Crystal record: Nb3MoSi2Ge2 (Pmm2)

This crystal was built from Ti3MoSi2Ge2 (Pmm2; itself made from TiSi by substitution) by replacing Ti by Nb.

Our DFT code relaxed the cell in PBEsol, with our DFT code's soft PAW datasets, plane waves to 420 eV, Gaussian smearing of 0.1 eV. A copy was also relaxed with the hybrid HSE06 (our DFT code), the machine-learned potential PET-OMAD-S and r2SCAN (our DFT code).

Computing times, on virtual CPUs of a shared AMD EPYC server
Method | k-points | One run
PBEsol (our DFT code) | 12×4×7 | 63 s on 1 CPU
r2SCAN (our DFT code) | 12×4×7 | 1.8 min on 1 CPU
SCAN+rVV10 (VASP) | 12×4×7 | not given
HSE06 (our DFT code) | 10×3×6 | 62 s on 4 CPUs
PET-OMAD-S | n/a | under 1 s on 1 CPU
One run is the wall time to compute the 8-atom cell from scratch, at fixed geometry with those k-points, plus any analysis of its bands, orbitals and charges, which differs between methods.

PBEsol: This metal's shear constants change too much with the k-mesh or smearing to give. HSE06 tends to make a metal's bands too wide and its moments too large, so a GGA is often nearer to measurement. The density of states is a broadened average over interpolated bands, and can be 20% or more from the value at the Fermi level itself.

Property | PBEsol | HSE06 | PET-OMAD-S | r2SCAN
Formation energy (eV/atom) | −0.310 | −0.285 | −0.336 | −0.226
Volume per atom (Å³) | 15.86 | 16.01 | 15.99 | 16.27
Bulk modulus (GPa) | n/a | n/a | 151 | n/a
Density of states at E_F (states/eV per atom) | 0.50 | 0.33 | n/a | 0.45
Highest phonon at Γ (cm⁻¹) | 393 | n/a | 409 | n/a

It has no band gap in PBEsol, and the states at the Fermi level are mainly Nb d and Mo d. It has none in HSE06 either.

At 0 K, PBEsol finds an imaginary vibration in a supercell of 240 atoms, which may only come from too few k-points.

The crystal is orthorhombic (Pmm2). Its primitive cell in extended XYZ format, in Å:
8
Lattice="3.0901 0 0 0 7.9756 0 0 0 5.1484" pbc="T T T"
Si 0 5.959 3.283
Si 0 2.017 3.283
Nb 1.545 3.988 2.433
Nb 1.545 0 2.435
Nb 0 0 4.991
Ge 1.545 2.051 0.643
Ge 1.545 5.925 0.643
Mo 0 3.988 4.974